Relaxed structures: Co7NiSiGe3

In Co7NiSiGe3, one Co atom in 14 (site 5 of 7) was replaced by Fe, Ga or Ir. All runs used one cell of 24 atoms, in which the atoms and the lattice relaxed.

Co7NiSiGe3 (Pm), spin-polarized, relaxed in r2SCAN:
{"group": "Pm", "cell": {"a": 4.959, "b": 3.792, "c": 7.119, "beta": 90.33}, "sites": [["Co", "1a", 0.3313, 0, 0.0625], ["Co", "1a", 0.8225, 0, 0.4341], ["Co", "1a", 0.9604, 0, 0.7832], ["Co", "1b", 0.0304, 0.5, 0.2211], ["Co", "1b", 0.1799, 0.5, 0.5647], ["Co", "1b", 0.5399, 0.5, 0.272], ["Co", "1b", 0.6802, 0.5, 0.9405], ["Ge", "1a", 0.2922, 0, 0.3889], ["Ge", "1b", 0.2012, 0.5, 0.9005], ["Ge", "1b", 0.7074, 0.5, 0.6042], ["Ni", "1a", 0.462, 0, 0.721], ["Si", "1a", 0.7926, 0, 0.1071]]}

Fe substituting for Co (site 5 of 7) in Co7NiSiGe3 (Pm), 1 in 14, spin-polarized, relaxed in r2SCAN:
24
Lattice="-4.9724 3.8083 0.0275 4.9724 3.8083 -0.0275 0.0399 3.8083 -7.1319" pbc="T T T"
Co -1.465 5.764 -6.675
Co -1.465 9.47 -6.675
Ge 1.113 5.664 -6.454
Ge 1.113 9.57 -6.454
Co -0.166 3.808 -5.615
Fe -0.193 7.617 -5.496
Ni 2.325 7.617 -5.166
Ni -2.665 7.617 -5.091
Ge -1.497 5.688 -4.255
Ge 3.475 5.736 -4.282
Co 0.87 5.713 -4.066
Co -4.103 5.712 -4.039
Co -0.865 3.808 -3.115
Co -0.889 7.617 -3.088
Ge 1.447 3.808 -2.771
Ge 1.451 7.617 -2.794
Co -2.283 5.726 -1.916
Co 2.689 5.699 -1.944
Co 0.165 1.886 -1.586
Co 0.165 5.731 -1.586
Si -1.019 3.808 -0.849
Si 3.92 3.808 -0.776
Co -3.272 3.808 -0.46
Co 1.625 3.808 -0.428

Fe substituting for Co (site 5 of 7) in Co7NiSiGe3 (Pm), 1 in 14, spin-polarized, relaxed in PBEsol:
24
Lattice="-4.9399 3.7344 -0.0208 4.9399 3.7344 0.0208 -0.0297 3.7344 -7.1362" pbc="T T T"
Co -1.604 5.642 -6.708
Co -1.604 9.296 -6.708
Ge 0.969 5.594 -6.409
Ge 0.969 9.344 -6.409
Co -0.24 3.734 -5.609
Fe -0.255 7.469 -5.526
Ni -2.725 7.469 -5.151
Ni 2.238 7.469 -5.15
Ge -1.487 5.594 -4.319
Ge 3.452 5.609 -4.298
Co -4.095 5.602 -4.048
Co 0.845 5.602 -4.027
Co -0.849 3.734 -3.099
Co -0.861 7.469 -3.068
Ge 1.459 3.734 -2.77
Ge 1.461 7.469 -2.779
Co -2.259 5.604 -1.983
Co 2.681 5.599 -1.962
Co 0.167 1.861 -1.552
Co 0.167 5.608 -1.552
Si -1.032 3.734 -0.833
Si 3.921 3.734 -0.719
Co -3.303 3.734 -0.494
Co 1.628 3.734 -0.461

Ga substituting for Co (site 5 of 7) in Co7NiSiGe3 (Pm), 1 in 14, spin-polarized, relaxed in r2SCAN:
24
Lattice="-5.0077 3.8501 0.0992 5.0077 3.8501 -0.0992 0.1455 3.8501 -7.1565" pbc="T T T"
Co -1.238 5.837 -6.615
Ge 1.313 5.821 -6.572
Co -1.238 9.563 -6.615
Ge 1.313 9.58 -6.572
Co -0.056 3.85 -5.586
Ga -0.19 7.7 -5.371
Ni 2.371 7.7 -5.339
Ni -2.621 7.7 -5.071
Ge 3.413 5.831 -4.27
Ge -1.595 5.719 -4.171
Co 0.832 5.818 -4.169
Co -4.176 5.732 -4.07
Co -0.834 3.85 -3.145
Co -1.056 7.7 -2.955
Ge 1.452 3.85 -2.903
Ge 1.335 7.7 -2.756
Co 2.691 5.872 -1.964
Co -2.317 5.678 -1.865
Co 0.195 1.992 -1.609
Co 0.195 5.708 -1.609
Si -1.095 3.85 -0.88
Si 4.303 3.85 -0.789
Co 2.08 3.85 -0.656
Co -3.329 3.85 -0.324

Ga substituting for Co (site 5 of 7) in Co7NiSiGe3 (Pm), 1 in 14, spin-polarized, relaxed in PBEsol:
24
Lattice="-4.9389 3.7497 0.0177 4.9389 3.7497 -0.0177 0.0262 3.7497 -7.1984" pbc="T T T"
Co -1.487 5.686 -6.746
Co -1.487 9.313 -6.746
Ge 1.088 5.569 -6.508
Ge 1.088 9.429 -6.508
Co -0.199 3.75 -5.66
Ga -0.264 7.499 -5.463
Ni 2.201 7.499 -5.296
Ni -2.669 7.499 -5.13
Ge -1.549 5.531 -4.291
Ge 3.39 5.718 -4.309
Co -4.106 5.628 -4.068
Co 0.832 5.621 -4.086
Co -0.751 3.75 -3.115
Co -0.921 7.499 -3.076
Ge 1.519 3.75 -2.823
Ge 1.41 7.499 -2.791
Co -2.236 5.587 -1.986
Co 2.703 5.662 -2.004
Co 0.194 1.868 -1.551
Co 0.194 5.632 -1.551
Si -1.016 3.75 -0.893
Si 3.951 3.75 -0.756
Co -3.25 3.75 -0.489
Co 1.678 3.75 -0.534

Ir substituting for Co (site 5 of 7) in Co7NiSiGe3 (Pm), 1 in 14, spin-polarized, relaxed in r2SCAN:
24
Lattice="-5.0052 3.8184 -0.0057 5.0052 3.8184 0.0057 -0.0086 3.8184 -7.1453" pbc="T T T"
Co -1.626 5.688 -6.721
Co -1.626 9.586 -6.721
Ge 1.035 5.686 -6.462
Ge 1.035 9.587 -6.462
Co -0.198 3.818 -5.588
Ir -0.195 7.637 -5.638
Ni -2.735 7.637 -5.143
Ni 2.35 7.637 -5.119
Ge -1.477 5.72 -4.287
Ge 3.528 5.735 -4.281
Co -4.099 5.738 -4.034
Co 0.906 5.717 -4.028
Co -0.871 3.818 -3.098
Co -0.904 7.637 -3.076
Ge 1.459 3.818 -2.76
Ge 1.445 7.637 -2.782
Co -2.311 5.719 -1.948
Co 2.694 5.736 -1.942
Co 0.141 1.916 -1.587
Co 0.141 5.721 -1.587
Si -1.094 3.818 -0.788
Si 3.968 3.818 -0.765
Co -3.367 3.818 -0.483
Co 1.698 3.818 -0.445

Ir substituting for Co (site 5 of 7) in Co7NiSiGe3 (Pm), 1 in 14, spin-polarized, relaxed in PBEsol:
24
Lattice="-4.9742 3.7697 -0.0245 4.9742 3.7697 0.0245 -0.0353 3.7697 -7.1325" pbc="T T T"
Co -1.66 5.628 -6.71
Co -1.66 9.451 -6.71
Ge 0.991 5.598 -6.429
Ge 0.991 9.48 -6.429
Co -0.242 3.77 -5.584
Ir -0.23 7.539 -5.602
Ni -2.761 7.539 -5.151
Ni 2.291 7.539 -5.125
Ge -1.497 5.637 -4.296
Ge 3.477 5.672 -4.271
Co 0.862 5.649 -4.009
Co -4.112 5.66 -4.034
Co -0.846 3.77 -3.068
Co -0.867 7.539 -3.049
Ge 1.469 3.77 -2.765
Ge 1.465 7.539 -2.785
Co -2.288 5.655 -1.99
Co 2.687 5.654 -1.966
Co 0.15 1.883 -1.553
Co 0.15 5.656 -1.553
Si -1.06 3.77 -0.789
Si 3.941 3.77 -0.729
Co -3.327 3.77 -0.526
Co 1.654 3.77 -0.465
